Computed properties of TaNbO2I6 (Cm)

This crystal was modelled from NbOI3 (C2/m) by replacing 50% of the Nb by Ta in an ordered pattern.

Structure relaxed by r2SCAN+D3(BJ) in a DFT program. Relaxed separately: the hybrid HSE06+D3(BJ) and rVV10.

Computing times, on virtual CPUs of a shared Intel Xeon server
Method | k-points | One run
r2SCAN+D3(BJ) | 7×7×7 | 4.3 min on 6 CPUs
rVV10 | 7×7×7 | 5.3 min on 2 CPUs
r2SCAN+D3(BJ)-ATM | 7×7×7 | 6.1 min on 2 CPUs
DD-PBE0 | 4×4×4 | 4.3 min on 4 CPUs
HSE06+D3(BJ) | 4×4×4 | 4 min on 4 CPUs
One run is the wall time to compute the 10-atom cell from scratch, at fixed geometry with those k-points, plus any analysis of its bands, orbitals and charges, which differs between methods. One run of DD-PBE0 leaves out the run for its permittivity. Semilocal runs correct the energies, forces and stresses of HSE06+D3(BJ) for a coarse k-mesh, and a single run's time leaves them out.

Spin-orbit coupling is left out of the properties listed below, though the crystal holds I. The formation energy's elemental references include the I2 molecule. HSE06+D3(BJ): In tests on layered crystals, this functional made a layer's own lattice about 1% too small, and put the layers about 3% too close. The HSE06+D3(BJ) k-mesh is coarse, which can put its gap about 0.05 eV off.

The crystal is monoclinic (Cm). Its primitive cell in extended XYZ format, in Å:
10
Lattice="0 -3.8625 0 -7.3701 1.9312 -0.0429 -0.9405 1.9312 -11.0312" pbc="T T T"
O -0.525 -1.931 -2.046
O -7.791 1.931 -9.047
Ta -7.758 0 -8.929
Nb -0.556 0 -2.157
I -5.541 -1.931 -0.517
I -2.765 1.931 -10.541
I -1.885 -1.931 -6.69
I -6.404 1.931 -4.38
I -5.323 0 -7.851
I -3.006 0 -3.211

Band gap (eV): r2SCAN+D3(BJ) gives 0.93, HSE06+D3(BJ) gives 1.50, rVV10 gives 0.70
Formation energy (eV/atom): r2SCAN+D3(BJ) gives −1.442, HSE06+D3(BJ) gives −1.405, rVV10 gives −1.468
Volume per atom (Å³): r2SCAN+D3(BJ) gives 31.39, HSE06+D3(BJ) gives 29.36, rVV10 gives 31.32

In r2SCAN+D3(BJ) the gap is nearly direct; the valence edge is mainly I p; the conduction edge is mainly Nb d.

At 0 K, r2SCAN+D3(BJ) finds it unstable, with imaginary vibration at the zone centre (down to 94i cm⁻¹).